Tetragonal Ta4CN2 from first principles

This crystal was modelled from Nb4CN2 (I-4m2; itself made from Nb4N3 by substitution) by replacing Nb by Ta.

Method
The geometry is from PBEsol (VASP, 520 eV cutoff) under symmetry constraints. Values from the machine-learned potential PET-OMat-S follow a separate relaxation.

Computing times, on virtual CPUs of a shared server
Method | k-points | One run
PBEsol (VASP) | 11×11×11 | 2 min on 2 CPUs
rSCAN (VASP) | 11×11×11 | 2.5 min on 6 CPUs
PET-OMat-S | n/a | under 1 s on 1 CPU
One run is the wall time to compute the 7-atom cell from scratch, at fixed geometry with those k-points, plus any analysis of its bands, orbitals and charges, which differs between methods.

The density of states is a broadened average over interpolated bands, and can be 20% or more from the value at the Fermi level itself. The formation energy's elemental references include diamond-cubic C.

Properties
Method | Formation energy (eV/atom) | Volume per atom (Å³) | Bulk modulus (GPa) | Density of states within 0.4 eV of E_F (states/eV per atom)
PBEsol | −0.944 | 11.81 | n/a | 0.39
PET-OMat-S | −0.863 | 12.13 | 305 | n/a

It has no band gap in PBEsol, and the states at the Fermi level are mainly Ta d.

Stability
At 0 K, PET-OMat-S finds no imaginary vibration in a supercell of 56 atoms.

Structure
data_Ta4CN2
_symmetry_space_group_name_H-M 'I-4m2'
_symmetry_Int_Tables_number 119
_cell_length_a 4.376
_cell_length_b 4.376
_cell_length_c 8.637
_cell_angle_alpha 90
_cell_angle_beta 90
_cell_angle_gamma 90
loop_
_atom_site_label
_atom_site_fract_x
_atom_site_fract_y
_atom_site_fract_z
C1 0.5 0 0.25
N1 0 0.5 0.25
N2 0 0 0
Ta1 0.5 0 0.0018
Ta2 0 0 0.2533